Crystal record: Ta2Nb2PN3 (C2)

Ta2Nb2PN3 was built from TaNbP2 (Imm2; itself made from NbP by substitution) by replacing 75% of the P by N in an ordered pattern.

Method
The geometry is from PBEsol (VASP, 520 eV cutoff) under symmetry constraints. Values from the machine-learned potential PET-MAD-S 1.6 follow a separate relaxation.

Computing times, on virtual CPUs of a shared server
Method | k-points | One run
PBEsol (VASP) | 6×5×6 | 2.1 min on 1 CPU
PET-MAD-S 1.6 | n/a | under 1 s on 1 CPU
One run is the wall time to compute the 8-atom cell from scratch, at fixed geometry with those k-points, plus any analysis of its bands, orbitals and charges, which differs between methods.

The formation energy's elemental references include orthorhombic P.

Properties
Formation energy (eV/atom): PBEsol gives −1.012, PET-MAD-S 1.6 gives −0.993
Volume per atom (Å³): PBEsol gives 11.93, PET-MAD-S 1.6 gives 12.15
Bulk modulus (GPa): PET-MAD-S 1.6 gives 267

It has no band gap in PBEsol.

Stability
At 0 K, PET-MAD-S 1.6 finds no imaginary vibration in a supercell of 64 atoms. Its PBEsol energy of mixing from TaNbP2 and TaNbN2 in the Imm2 structure is +261 meV/atom.

Structure
{"space_group": "C2 (No. 5)", "abc_angstrom": [4.236, 10.612, 4.247], "angles": [90, 91.84, 90], "sites": [["N", "4c", 0.2544, 0.1693, 0.2478], ["N", "2a", 0, 0.4206, 0], ["P", "2b", 0, 0.9101, 0.5], ["Nb", "2a", 0, 0.0056, 0], ["Nb", "2b", 0, 0.5072, 0.5], ["Ta", "4c", 0.2598, 0.7437, 0.2397]]}

Ta has 5 N at 2.22 to 2.38 and 1 P at 2.37 Å; Nb has 4 N at 2.26 to 2.31 and 2 P at 2.35 to 2.36 Å.